Crystal record: Na2Ca6BiSbO12 (R-3)

This crystal was modelled from NaSr3BiO6 (R-3c) by replacing 50% of the Bi by Sb in an ordered pattern, then replacing Sr by Ca.

Method
PBE: plane-wave DFT (Quantum ESPRESSO), gave the structure
SevenNet-l3i5: machine-learned potential, relaxed for itself
rSCAN: meta-GGA DFT (VASP), at the PBE geometry

Computing times, on virtual CPUs of a shared server
Method | k-points | One run
PBE (Quantum ESPRESSO) | 3×3×3 | 5.1 min on 2 CPUs
rSCAN (VASP) | 3×3×3 | not given
SevenNet-l3i5 | n/a | 1.7 s on 1 CPU
One run is the wall time to compute the 22-atom cell from scratch, at fixed geometry with those k-points, plus any analysis of its bands, orbitals and charges, which differs between methods.

Spin-orbit coupling is left out of the properties listed below, though the crystal holds Bi.

Structure
data_Na2Ca6BiSbO12
_symmetry_space_group_name_H-M 'R-3'
_symmetry_Int_Tables_number 148
_cell_length_a 9.638
_cell_length_b 9.638
_cell_length_c 11.416
_cell_angle_alpha 90
_cell_angle_beta 90
_cell_angle_gamma 120
loop_
_atom_site_label
_atom_site_fract_x
_atom_site_fract_y
_atom_site_fract_z
O1 0.1575 0.2015 0.3973
O2 0.192 0.1496 0.0997
Na1 0 0 0.2493
Ca1 0.0035 0.3306 0.0857
Sb1 0 0 0
Bi1 0 0 0.5

Na has 6 O at 2.40 to 2.45 Å; Ca has 6 O at 2.33 to 2.63 Å; Bi has 6 O at 2.12 Å.

Properties
Property | Method and value
Band gap (eV) | PBE gives 2.05, rSCAN gives 2.44
Formation energy (eV/atom) | PBE gives −2.234, SevenNet-l3i5 gives −2.260
Volume per atom (Å³) | PBE gives 13.91, SevenNet-l3i5 gives 13.94
Bulk modulus (GPa) | SevenNet-l3i5 gives 80
Harmonic-mean electron mass (m_e) | PBE gives 0.582
Harmonic-mean hole mass (m_e) | PBE gives 2.51

In PBE the gap is indirect; the valence edge is mainly O p; the conduction edge is mainly O p and Bi s.

Stability
At 0 K, SevenNet-l3i5 finds no imaginary vibration at the zone centre.